Relaxed structures: In3Ga2AlAs6

In In3Ga2AlAs6, every As atom was replaced by P or Sb. Each began in the structure of In3Ga2AlAs6, and the atoms and the lattice relaxed within its symmetry.

In3Ga2AlP6 (C2), held on the lattice of In3Ga2AlAs6, relaxed in PBEsol:
{"group": "C2", "cell": {"a": 13.169, "b": 5.86, "c": 8.315, "beta": 108.74}, "sites": [["Al", "2a", 0, 0.5, 0], ["Ga", "4c", 0.1668, 0, 0.3337], ["In", "2b", 0, 0.4995, 0.5], ["In", "4c", 0.1667, 0.0002, 0.8334], ["P", "4c", 0.0066, 0.2501, 0.2432], ["P", "4c", 0.16, 0.75, 0.09], ["P", "4c", 0.1732, 0.7499, 0.5769]]}
